Relaxed structures: Ti3W2Zn

Films of Ti3W2Zn with (110) faces were cut to different thicknesses. Each has the bulk's composition, and bare surfaces. The in-plane lattice was held at the bulk's, and all atoms relaxed.

Ti3W2Zn (P4/mmm), relaxed in PBEsol:
{"group": "P4/mmm", "cell": {"a": 3.176, "c": 9.193}, "sites": [["Ti", "1a", 0, 0, 0], ["Ti", "2g", 0, 0, 0.328], ["W", "2h", 0.5, 0.5, 0.171], ["Zn", "1d", 0.5, 0.5, 0.5]]}

The (110) surface of Ti3W2Zn (P4/mmm), 4.5 Å film, relaxed in r2SCAN:
12
Lattice="9.281 0 0 0 4.5245 0 0 0 15.2459" pbc="T T F"
Ti 0 2.262 6.528
Ti 3.018 2.262 6.497
Ti 6.263 2.262 6.497
Zn 4.64 0 6.57
W 1.567 0 6.689
W 7.714 0 6.689
W 1.567 2.262 8.557
W 7.714 2.262 8.557
Ti 0 0 8.718
Ti 3.018 0 8.749
Ti 6.263 0 8.749
Zn 4.64 2.262 8.676

The (110) surface of Ti3W2Zn (P4/mmm), 4.5 Å film, relaxed in PBEsol:
12
Lattice="9.1927 0 0 0 4.4919 0 0 0 15.2459" pbc="T T F"
Ti 0 2.246 6.539
Ti 2.989 2.246 6.513
Ti 6.204 2.246 6.513
Zn 4.596 0 6.556
W 1.554 0 6.675
W 7.639 0 6.675
W 1.554 2.246 8.571
W 7.639 2.246 8.571
Ti 0 0 8.707
Ti 2.989 0 8.733
Ti 6.204 0 8.733
Zn 4.596 2.246 8.69

The (110) surface of Ti3W2Zn (P4/mmm), 6.7 Å film, relaxed in r2SCAN:
18
Lattice="9.281 0 0 0 4.5245 0 0 0 17.4919" pbc="T T F"
Zn 4.64 0 6.525
Ti 2.986 2.262 6.528
Ti 6.295 2.262 6.528
W 1.523 0 6.559
W 7.758 0 6.559
Ti 0 2.262 6.614
Ti 0 0 8.746
Ti 3.036 0 8.746
Ti 6.245 0 8.746
W 1.594 2.262 8.746
Zn 4.64 2.262 8.746
W 7.687 2.262 8.746
W 1.523 0 10.933
W 7.758 0 10.933
Ti 0 2.262 10.878
Zn 4.64 0 10.967
Ti 2.986 2.262 10.964
Ti 6.295 2.262 10.964

The (110) surface of Ti3W2Zn (P4/mmm), 6.7 Å film, relaxed in PBEsol:
18
Lattice="9.1927 0 0 0 4.4919 0 0 0 17.4919" pbc="T T F"
Zn 4.596 0 6.515
Ti 2.965 2.246 6.523
Ti 6.228 2.246 6.523
W 1.513 0 6.589
W 7.68 0 6.589
Ti 0 2.246 6.621
Ti 0 0 8.746
Ti 3.026 0 8.746
Ti 6.166 0 8.746
W 1.587 2.246 8.746
Zn 4.596 2.246 8.746
W 7.606 2.246 8.746
W 1.513 0 10.903
W 7.68 0 10.903
Ti 0 2.246 10.871
Zn 4.596 0 10.976
Ti 2.965 2.246 10.969
Ti 6.228 2.246 10.969

The (110) surface of Ti3W2Zn (P4/mmm), 9.0 Å film, relaxed in r2SCAN:
24
Lattice="9.281 0 0 0 4.5245 0 0 0 19.7378" pbc="T T F"
Zn 4.64 0 6.488
Ti 2.967 2.262 6.521
Ti 6.314 2.262 6.521
W 1.51 0 6.573
W 7.771 0 6.573
Ti 0 2.262 6.62
Ti 3.051 0 8.714
Ti 6.23 0 8.714
Zn 4.64 2.262 8.696
Ti 0 0 8.787
W 1.612 2.262 8.756
W 7.669 2.262 8.756
W 1.612 0 10.982
Zn 4.64 0 11.042
W 7.669 0 10.982
Ti 0 2.262 10.951
Ti 3.051 2.262 11.024
Ti 6.23 2.262 11.024
Ti 0 0 13.118
Ti 2.967 0 13.217
Ti 6.314 0 13.217
W 1.51 2.262 13.165
W 7.771 2.262 13.165
Zn 4.64 2.262 13.25

The (110) surface of Ti3W2Zn (P4/mmm), 9.0 Å film, relaxed in PBEsol:
24
Lattice="9.1927 0 0 0 4.4919 0 0 0 19.7378" pbc="T T F"
Zn 4.596 0 6.494
Ti 2.94 2.246 6.522
Ti 6.253 2.246 6.522
W 1.502 0 6.614
W 7.691 0 6.614
Ti 0 2.246 6.633
Ti 3.042 0 8.727
Ti 6.151 0 8.727
Zn 4.596 2.246 8.702
Ti 0 0 8.796
W 1.601 2.246 8.764
W 7.591 2.246 8.764
Ti 0 2.246 10.941
W 1.601 0 10.974
Zn 4.596 0 11.035
W 7.591 0 10.974
Ti 3.042 2.246 11.011
Ti 6.151 2.246 11.011
Ti 0 0 13.105
W 1.502 2.246 13.124
W 7.691 2.246 13.124
Ti 2.94 0 13.216
Ti 6.253 0 13.216
Zn 4.596 2.246 13.243
